Relaxed structures: TeO2

Films of TeO2 with (001) faces were cut to different thicknesses. Each has the bulk's composition, and bare surfaces. The in-plane lattice was held at the bulk's, and all atoms relaxed.

The (001) surface of TeO2 (P212121), 8.8 Å film, relaxed in PBE (VASP):
12
Lattice="4.4758 0 0 0 5.1113 0 0 0 21.1088" pbc="T T F"
O 1.175 0.917 6.251
Te 4.167 0.194 7.002
O 0.738 3.965 8.115
O 3.763 1.426 8.432
Te 0.425 2.766 9.58
O 3.159 3.29 10.154
O 0.921 4.377 10.954
Te 2.663 4.901 11.528
O 1.525 1.13 12.677
O 2.976 3.701 12.994
Te 1.929 2.362 14.106
O 3.413 1.638 14.858

The (001) surface of TeO2 (P212121), 13.2 Å film, relaxed in PBE (VASP):
18
Lattice="4.4758 0 0 0 5.1113 0 0 0 25.5189" pbc="T T F"
O 1.204 0.882 6.276
Te 4.193 0.148 7.012
O 0.76 3.89 8.097
O 3.79 1.353 8.463
Te 0.484 2.711 9.584
O 3.208 3.226 10.171
O 0.963 4.33 10.914
Te 2.729 4.845 11.466
O 1.522 1.249 12.498
O 2.953 3.804 13.021
Te 1.746 2.289 14.053
O 3.513 1.774 14.605
O 1.268 0.67 15.348
Te 3.992 0.155 15.935
O 0.685 3.909 17.056
O 3.716 1.334 17.422
Te 0.283 2.703 18.507
O 3.272 3.438 19.243

The (001) surface of TeO2 (P212121), 17.6 Å film, relaxed in PBE (VASP):
24
Lattice="4.4758 0 0 0 5.1113 0 0 0 29.9291" pbc="T T F"
O 1.187 0.914 6.305
Te 4.177 0.174 7.039
O 0.747 3.908 8.112
O 3.777 1.37 8.498
Te 0.475 2.739 9.608
O 3.198 3.258 10.191
O 0.952 4.364 10.927
Te 2.721 4.885 11.47
O 1.505 1.309 12.484
O 2.945 3.864 13.035
Te 1.697 2.34 14.049
O 3.475 1.835 14.616
O 1.237 0.721 15.313
Te 3.935 0.216 15.88
O 0.707 3.803 16.894
O 3.743 1.246 17.445
Te 0.483 2.782 18.46
O 3.19 3.303 19.002
O 0.96 4.409 19.738
Te 2.713 4.928 20.322
O 1.539 1.186 21.431
O 2.984 3.759 21.817
Te 1.939 2.382 22.89
O 3.425 1.642 23.624
